Relaxed structures: TiNbO4

One point defect at a time was put into TiNbO4: O vacancy (next to 1 Nb and 2 Ti); Ti vacancy; Ti-on-Nb antisite. The perfect cell has 24 atoms. Its lattice was held, and the atoms relaxed.

TiNbO4 (P-421m), relaxed in LDA (VASP):
{"group": "P-42_1m", "cell": {"a": 4.684, "c": 5.922}, "sites": [["Nb", "2c", 0, 0.5, 0.1316], ["O", "4e", 0.1979, 0.6979, 0.8738], ["O", "4e", 0.2004, 0.7004, 0.3775], ["Ti", "2c", 0, 0.5, 0.6221]]}

A neutral O vacancy (next to 1 Nb and 2 Ti) in TiNbO4 (P-421m), 24-atom cell, relaxed in LDA (VASP):
23
Lattice="-4.6835 4.6835 0 -4.6835 -4.6835 0 4.6835 0 5.9221" pbc="T T T"
O -3.767 -1.425 0.65
O -5.613 1.412 0.609
Nb -7.002 0.023 0.781
Nb -2.365 -0.023 0.762
O -0.951 1.391 0.834
O -3.723 3.302 0.925
O -3.239 -3.655 2.22
Ti -4.659 -2.317 2.212
O -5.996 -0.897 2.22
Ti -4.733 2.292 2.243
O -1.464 -0.987 2.274
O -3.328 0.878 2.274
O -0.987 -3.329 3.65
O 0.919 -1.423 3.725
Ti 2.315 -0.027 3.675
Ti -2.165 0.177 3.679
O -0.88 1.461 3.733
Nb -0.074 -2.416 5.123
O -1.577 -1.061 5.108
O -3.403 0.765 5.108
O 1.44 0.999 5.172
Nb 0.138 2.48 5.23
O -1.343 3.781 5.172

A neutral Ti vacancy in TiNbO4 (P-421m), 24-atom cell, relaxed in LDA (VASP):
23
Lattice="-4.6835 4.6835 0 -4.6835 -4.6835 0 4.6835 0 5.9221" pbc="T T T"
O -3.694 -1.352 0.571
O -0.99 1.352 0.571
Nb -2.342 0 0.78
O -5.596 1.43 0.769
O -3.771 3.254 0.769
Nb -7.025 0 0.867
O -1.425 -0.917 2.232
O -3.259 0.917 2.232
Ti -4.684 2.342 2.234
O -3.221 -3.804 2.262
O -6.146 -0.879 2.262
O -0.913 -3.255 3.646
O 0.913 -1.429 3.646
Ti 2.342 0 3.636
Ti -2.342 0 3.73
O -3.669 -1.327 3.838
O -1.015 1.327 3.838
Nb 0 2.342 4.969
O -1.414 -0.928 5.181
O -3.269 0.928 5.181
O 1.414 0.928 5.166
O -1.414 3.756 5.166
Nb 0 -2.342 5.277

A neutral Ti-on-Nb antisite in TiNbO4 (P-421m), 24-atom cell, relaxed in LDA (VASP):
24
Lattice="-4.6835 4.6835 0 -4.6835 -4.6835 0 4.6835 0 5.9221" pbc="T T T"
Nb -2.342 0 0.739
O -5.601 1.424 0.731
O -3.766 3.259 0.731
O -3.764 -1.422 0.754
Nb -7.025 0 0.779
O -0.92 1.422 0.754
O -3.276 -3.749 2.223
O -6.091 -0.934 2.223
O -1.408 -0.933 2.242
O -3.275 0.933 2.242
Ti -4.684 2.342 2.177
Ti -4.684 -2.342 2.311
O -0.929 -3.271 3.684
O -3.762 -1.42 3.709
O 0.929 -1.412 3.684
Ti -2.342 0 3.669
Ti 2.342 0 3.717
O -0.921 1.42 3.709
Nb 0 -2.342 5.142
O -1.418 -0.924 5.173
O -3.266 0.924 5.173
O 1.41 0.932 5.171
Ti 0 2.342 5.155
O -1.41 3.752 5.171
